Relaxed structures: CaHg

The outermost plane of Hg on both faces of a (110) film of CaHg was replaced by Mg, Zn or Cd. The film has 8 atoms in its cell. They relaxed, at the in-plane lattice that an earlier step gave it.

A (110) film of CaHg, about 10 Å thick, relaxed in PBEsol (VASP):
8
Lattice="3.7185 0 0 0 5.2587 0 0 0 20.8854" pbc="T T F"
Ca 0 2.629 6.433
Hg 1.859 0 6.629
Hg 1.859 2.629 9.021
Ca 0 0 9.169
Ca 0 2.629 11.716
Hg 1.859 0 11.864
Hg 1.859 2.629 14.257
Ca 0 0 14.453

A (110) film of CaHg, about 10 Å thick, with Mg for the outermost Hg, relaxed in PBEsol (VASP):
8
Lattice="3.7185 0 0 0 5.2587 0 0 0 20.9943" pbc="T T F"
Ca 0 2.629 6.322
Mg 1.859 0 6.652
Hg 1.859 2.629 8.814
Ca 0 0 9.355
Ca 0 2.629 11.639
Hg 1.859 0 12.18
Mg 1.859 2.629 14.342
Ca 0 0 14.672

A (110) film of CaHg, about 10 Å thick, with Zn for the outermost Hg, relaxed in PBEsol (VASP):
8
Lattice="3.7185 0 0 0 5.2587 0 0 0 20.9943" pbc="T T F"
Ca 0 2.629 6.524
Zn 1.859 0 6.823
Hg 1.859 2.629 9.017
Ca 0 0 9.241
Ca 0 2.629 11.753
Hg 1.859 0 11.978
Zn 1.859 2.629 14.172
Ca 0 0 14.471

A (110) film of CaHg, about 10 Å thick, with Cd for the outermost Hg, relaxed in PBEsol (VASP):
8
Lattice="3.7185 0 0 0 5.2587 0 0 0 20.9943" pbc="T T F"
Ca 0 2.629 6.43
Cd 1.859 0 6.667
Hg 1.859 2.629 8.968
Ca 0 0 9.273
Ca 0 2.629 11.722
Hg 1.859 0 12.026
Cd 1.859 2.629 14.327
Ca 0 0 14.564
